Relaxed structures: In2GaAl3N6

In In2GaAl3N6, one Al atom in 6 (site 3 of 3) was replaced by B or Sn. All runs used one cell of 24 atoms, in which the atoms and the lattice relaxed.

In2GaAl3N6 (Pm), relaxed in HSE06:
{"group": "Pm", "cell": {"a": 4.587, "b": 3.233, "c": 9.766, "beta": 90.01}, "sites": [["Al", "1a", 0.0034, 0, 0.3416], ["Al", "1a", 0.9946, 0, 0.0016], ["Al", "1b", 0.5082, 0.5, 0.4974], ["Ga", "1a", 0.0027, 0, 0.6564], ["In", "1b", 0.4997, 0.5, 0.1743], ["In", "1b", 0.4998, 0.5, 0.8286], ["N", "1a", 0.2003, 0, 0.1705], ["N", "1a", 0.2029, 0, 0.8339], ["N", "1a", 0.2721, 0, 0.4947], ["N", "1b", 0.7604, 0.5, 0.6486], ["N", "1b", 0.7762, 0.5, 0.351], ["N", "1b", 0.7796, 0.5, 0.0014]]}

B substituting for Al (site 3 of 3) in In2GaAl3N6 (Pm), 1 in 6, relaxed in r2SCAN:
24
Lattice="-4.4962 3.206 0.0021 4.4962 3.206 -0.0021 0.0044 3.206 -9.7213" pbc="T T T"
Al -0.044 6.412 -9.706
Al 4.452 6.412 -9.708
N -1.021 8.015 -9.655
In -2.251 4.809 -8.041
N -3.641 6.407 -8.036
N 0.855 6.417 -8.038
In 2.243 4.809 -7.92
Al 0.034 3.234 -6.339
N -1.007 4.809 -6.307
Al 0.034 6.384 -6.339
N 3.425 4.809 -6.115
N 1.351 3.339 -4.915
Al -2.195 4.809 -4.882
B 2.433 4.809 -4.884
N 1.351 6.279 -4.915
N 3.349 4.809 -3.614
Ga 0.034 3.227 -3.404
N -1.08 4.809 -3.41
Ga 0.034 6.391 -3.404
In 2.242 4.809 -1.779
N -3.631 3.209 -1.638
N 0.865 3.203 -1.64
In -2.254 4.809 -1.649
N -1.025 1.603 -0.037

B substituting for Al (site 3 of 3) in In2GaAl3N6 (Pm), 1 in 6, relaxed in PBEsol:
24
Lattice="-4.4811 3.2036 0.0019 4.4811 3.2036 -0.0019 0.0039 3.2036 -9.7316" pbc="T T T"
Al -0.039 6.408 -9.718
Al 4.442 6.407 -9.719
N -1.02 8.009 -9.663
In -2.242 4.805 -8.053
N -3.625 6.403 -8.044
N 0.856 6.411 -8.046
In 2.243 4.805 -7.923
Al 0.033 3.231 -6.343
N -1.01 4.805 -6.317
Al 0.033 6.38 -6.343
N 3.41 4.805 -6.112
N 1.357 3.363 -4.918
Al -2.196 4.805 -4.887
B 2.396 4.805 -4.887
N 1.357 6.248 -4.918
N 3.338 4.805 -3.623
Ga 0.032 3.224 -3.41
N -1.081 4.805 -3.411
Ga 0.032 6.387 -3.41
In 2.241 4.805 -1.785
N -3.617 3.205 -1.646
N 0.864 3.202 -1.648
In -2.245 4.805 -1.648
N -1.024 1.602 -0.04

B substituting for Al (site 3 of 3) in In2GaAl3N6 (Pm), 1 in 6, relaxed in HSE06:
24
Lattice="-4.4814 3.2013 0.0016 4.4814 3.2013 -0.0016 0.0033 3.2013 -9.7059" pbc="T T T"
Al -0.043 6.403 -9.691
Al 4.439 6.402 -9.692
N -1.023 8.003 -9.638
In -2.244 4.802 -8.031
N -3.622 6.398 -8.024
N 0.859 6.407 -8.026
In 2.237 4.802 -7.904
Al 0.034 3.229 -6.33
N -1.008 4.802 -6.303
Al 0.034 6.375 -6.33
N 3.41 4.802 -6.105
N 1.351 3.347 -4.907
Al -2.189 4.802 -4.876
B 2.41 4.802 -4.876
N 1.351 6.257 -4.907
N 3.335 4.802 -3.606
Ga 0.029 3.222 -3.4
N -1.083 4.802 -3.4
Ga 0.029 6.382 -3.4
In 2.235 4.802 -1.775
N -3.614 3.204 -1.638
N 0.868 3.199 -1.639
In -2.248 4.802 -1.643
N -1.026 1.601 -0.038

Sn substituting for Al (site 3 of 3) in In2GaAl3N6 (Pm), 1 in 6, relaxed in r2SCAN:
24
Lattice="-4.6737 3.2886 0.0011 4.6737 3.2886 -0.0011 0.0024 3.2886 -9.8826" pbc="T T T"
Al -0.027 6.577 -9.865
Al 4.647 6.578 -9.866
N -1.002 4.933 -9.835
In 2.316 4.933 -8.254
In -2.342 4.933 -8.157
N -3.728 6.576 -8.215
N 0.945 6.579 -8.216
Al 0.017 3.291 -6.568
Al 0.017 6.575 -6.568
N 3.683 4.933 -6.542
N -1.025 4.933 -6.408
N 1.184 3.156 -5.006
Al -2.278 4.933 -4.973
Sn 2.333 4.933 -4.957
N 1.184 6.71 -5.006
N -1.108 4.933 -3.485
Ga 0.02 3.301 -3.327
N 3.625 4.933 -3.343
Ga 0.02 6.565 -3.327
In -2.339 4.933 -1.702
N -3.714 3.291 -1.613
N 0.96 3.286 -1.614
In 2.32 4.933 -1.61
N -1.003 4.933 -0.016

Sn substituting for Al (site 3 of 3) in In2GaAl3N6 (Pm), 1 in 6, relaxed in PBEsol:
24
Lattice="-4.668 3.2873 0.001 4.668 3.2873 -0.001 0.0021 3.2873 -9.8801" pbc="T T T"
Al -0.026 6.574 -9.864
Al 4.642 6.575 -9.865
N -1.004 4.931 -9.831
In 2.317 4.931 -8.252
In -2.337 4.931 -8.154
N -3.718 6.573 -8.214
N 0.95 6.576 -8.215
Al 0.016 3.293 -6.567
Al 0.016 6.569 -6.567
N 3.679 4.931 -6.545
N -1.028 4.931 -6.408
N 1.177 3.16 -4.999
Al -2.278 4.931 -4.969
Sn 2.332 4.931 -4.957
N 1.177 6.702 -4.999
N -1.106 4.931 -3.48
Ga 0.018 3.301 -3.326
N 3.618 4.931 -3.337
Ga 0.018 6.561 -3.326
In -2.335 4.931 -1.702
N -3.705 3.29 -1.617
N 0.963 3.284 -1.618
In 2.317 4.931 -1.608
N -1.005 4.931 -0.019

Sn substituting for Al (site 3 of 3) in In2GaAl3N6 (Pm), 1 in 6, relaxed in HSE06:
24
Lattice="-4.6602 3.2857 0.0018 4.6602 3.2857 -0.0018 0.0038 3.2857 -9.8724" pbc="T T T"
Al -0.024 6.571 -9.855
Al 4.636 6.572 -9.856
N -1.004 4.929 -9.824
In 2.313 4.929 -8.247
N -3.707 6.57 -8.206
N 0.953 6.572 -8.208
In -2.334 4.929 -8.147
Al 0.022 3.289 -6.563
Al 0.022 6.568 -6.563
N 3.671 4.929 -6.537
N -1.024 4.929 -6.405
N 1.184 3.163 -4.997
Al -2.271 4.929 -4.966
Sn 2.329 4.929 -4.96
N 1.184 6.694 -4.997
N -1.108 4.929 -3.476
Ga 0.016 3.296 -3.323
N 3.599 4.929 -3.343
Ga 0.016 6.561 -3.323
In -2.334 4.929 -1.699
N -3.697 3.289 -1.613
N 0.963 3.282 -1.615
In 2.311 4.929 -1.605
N -1.005 4.929 -0.017
